Relaxed structures: HgSe

In HgSe, every Se atom was replaced by S or Te. Each began in the structure of HgSe, and the atoms and the lattice relaxed within its symmetry.

HgSe (F-43m), relaxed in r2SCAN+D4 (VASP):
{"group": "F-43m", "cell": {"a": 6.168}, "sites": [["Hg", "4a", 0, 0, 0], ["Se", "4d", 0.25, 0.25, 0.75]]}

HgTe (F-43m), relaxed in vdW-DF-cx (VASP):
{"group": "F-43m", "cell": {"a": 6.544}, "sites": [["Hg", "4a", 0, 0, 0], ["Te", "4d", 0.25, 0.25, 0.75]]}

HgS (F-43m), held on the lattice of HgSe, relaxed in r2SCAN+D4 (VASP):
{"group": "F-43m", "cell": {"a": 6.168}, "sites": [["Hg", "4a", 0, 0, 0], ["S", "4d", 0.25, 0.25, 0.75]]}
